Relaxed structures: CuPt7

A uniaxial stress strained CuPt7 along [110]. Positive strain is tensile. The atoms and the rest of the lattice relaxed, so that the only stress is the imposed one.

CuPt7 (Fm-3m), -1% uniaxial strain along [110], relaxed in PBEsol (GPAW):
{"group": "Immm", "cell": {"a": 5.438, "b": 5.501, "c": 7.808}, "sites": [["Cu", "2c", 0, 0, 0.5], ["Pt", "2a", 0, 0, 0], ["Pt", "2b", 0, 0.5, 0.5], ["Pt", "2d", 0, 0.5, 0], ["Pt", "8k", 0.25, 0.25, 0.25]]}

CuPt7 (Fm-3m), -0.5% uniaxial strain along [110], relaxed in PBEsol (GPAW):
{"group": "Immm", "cell": {"a": 5.465, "b": 5.497, "c": 7.788}, "sites": [["Cu", "2c", 0, 0, 0.5], ["Pt", "2a", 0, 0, 0], ["Pt", "2b", 0, 0.5, 0.5], ["Pt", "2d", 0, 0.5, 0], ["Pt", "8k", 0.25, 0.25, 0.25]]}

CuPt7 (Fm-3m), +0.5% uniaxial strain along [110], relaxed in PBEsol (GPAW):
{"group": "Immm", "cell": {"a": 5.488, "b": 5.52, "c": 7.747}, "sites": [["Cu", "2c", 0, 0, 0.5], ["Pt", "2a", 0, 0, 0], ["Pt", "2b", 0, 0.5, 0.5], ["Pt", "2d", 0, 0.5, 0], ["Pt", "8k", 0.25, 0.25, 0.25]]}

CuPt7 (Fm-3m), +1% uniaxial strain along [110], relaxed in PBEsol (GPAW):
{"group": "Immm", "cell": {"a": 5.483, "b": 5.547, "c": 7.727}, "sites": [["Cu", "2c", 0, 0, 0.5], ["Pt", "2a", 0, 0, 0], ["Pt", "2b", 0, 0.5, 0.5], ["Pt", "2d", 0, 0.5, 0], ["Pt", "8k", 0.25, 0.25, 0.25]]}

CuPt7 (Fm-3m), +1% uniaxial strain along [110], other dimensions held, relaxed in PBEsol (GPAW):
{"group": "Immm", "cell": {"a": 5.492, "b": 5.547, "c": 7.768}, "sites": [["Cu", "2c", 0, 0, 0.5], ["Pt", "2a", 0, 0, 0], ["Pt", "2b", 0, 0.5, 0.5], ["Pt", "2d", 0, 0.5, 0], ["Pt", "8k", 0.25, 0.25, 0.25]]}
